Relaxed structures: Ti4GeSi7

The amount of Hf in Ti4GeSi7 was varied, by putting it in place of one Ti atom (next to 10 Si) in cells of 36 and 12 atoms. In each cell the atoms and the lattice relaxed.

Hf substituting for Ti (next to 10 Si) in Ti4GeSi7 (C2), 8.33% Hf, relaxed in r2SCAN (VASP):
36
Lattice="0 8.3154 0 0.0017 4.1577 7.2579 8.5857 -4.1577 -2.4217" pbc="T T T"
Si 8.582 -2.795 -2.388
Si 6.473 -0.717 -1.186
Ti 6.444 2.072 -1.216
Si 6.442 4.893 -1.207
Ti 4.293 -0.009 -0.001
Ge 4.293 2.806 -0.001
Si 4.293 5.503 -0.001
Si 0 6.945 0.03
Si 6.402 0.766 1.176
Ti 2.142 2.072 1.213
Si 6.476 3.443 1.236
Si 2.144 4.893 1.204
Ti 6.452 6.238 1.204
Si 2.113 7.598 1.183
Si 4.292 1.338 2.42
Si 0.001 2.787 2.389
Ti 4.306 4.159 2.411
Si 0.004 5.521 2.386
Ge 4.283 6.956 2.42
Ti 0.001 8.319 2.423
Ti 6.457 2.066 3.619
Si 2.163 3.411 3.561
Si 6.448 4.888 3.629
Ti 2.131 6.224 3.636
Si 2.14 9.046 3.626
Si 6.425 7.569 3.695
Ge 4.305 2.798 4.836
Hf 0.001 4.159 4.839
Si 4.296 5.495 4.835
Si 0.001 6.999 4.839
Ti 4.282 8.316 4.844
Si 0.001 9.625 4.839
Si 2.112 7.601 6.02
Si 2.186 4.924 6.079
Ti 2.136 10.396 6.052
Ti 0.002 8.319 7.254

Hf substituting for Ti (next to 10 Si) in Ti4GeSi7 (C2), 8.33% Hf, relaxed in PBE (VASP):
36
Lattice="0 8.3469 0 0.0019 4.1734 7.2954 8.6282 -4.1734 -2.4341" pbc="T T T"
Si 8.625 -2.797 -2.402
Si 8.627 2.79 -2.405
Si 6.508 -0.712 -1.19
Ti 6.478 2.079 -1.223
Si 6.474 4.903 -1.212
Ti 4.314 -0.011 -0.001
Ge 4.314 2.811 -0.001
Si 4.314 5.531 -0.001
Si 6.431 0.762 1.183
Ti 2.151 2.079 1.22
Si 6.509 3.463 1.242
Si 2.155 4.903 1.21
Ti 6.486 6.261 1.209
Si 2.121 7.635 1.187
Si 4.313 1.351 2.433
Si 0.002 2.79 2.403
Ti 4.328 4.174 2.423
Si 0.004 5.55 2.399
Ge 4.304 6.977 2.431
Ti 0.001 8.351 2.435
Ti 6.491 2.073 3.637
Si 2.175 3.432 3.578
Si 6.48 4.899 3.65
Si 2.151 9.072 3.644
Ti 2.14 6.246 3.656
Si 6.456 7.605 3.715
Ge 4.327 2.804 4.862
Hf 0.001 4.175 4.864
Si 4.318 5.524 4.86
Si 0.001 7.02 4.864
Ti 4.302 8.347 4.87
Si 0.001 9.667 4.864
Si 2.2 4.935 6.11
Si 2.121 7.637 6.051
Ti 2.145 10.434 6.084
Ti 0.002 8.351 7.292

Hf substituting for Ti (next to 10 Si) in Ti4GeSi7 (C2), 25% Hf, relaxed in r2SCAN (VASP):
12
Lattice="-0.0014 -4.1851 -2.4432 -0.0014 4.1851 -2.4432 8.6512 0 0.0005" pbc="T T T"
Si 2.171 -0.746 -3.723
Si 6.448 0.762 -3.686
Ti 2.153 2.085 -3.659
Si -0.001 -2.84 -2.443
Ge 4.324 -1.364 -2.443
Hf -0.001 0.003 -2.443
Si 4.324 1.351 -2.443
Si -0.001 2.835 -2.443
Ti 4.324 4.183 -2.443
Si 6.477 -0.746 -1.162
Si 2.2 0.762 -1.2
Ti 6.495 2.085 -1.227

Hf substituting for Ti (next to 10 Si) in Ti4GeSi7 (C2), 25% Hf, relaxed in PBE (VASP):
12
Lattice="-0.0012 -4.2012 -2.4557 -0.0012 4.2012 -2.4557 8.6961 0 -0.0002" pbc="T T T"
Si 2.183 -0.741 -3.744
Si 6.48 0.757 -3.705
Ti 2.163 2.092 -3.677
Si -0.001 -2.845 -2.456
Ge 4.347 -1.374 -2.456
Hf -0.001 0.002 -2.456
Si 4.347 1.364 -2.456
Si -0.001 2.839 -2.456
Ti 4.347 4.198 -2.456
Si 6.511 -0.741 -1.168
Si 2.214 0.757 -1.207
Ti 6.531 2.092 -1.234
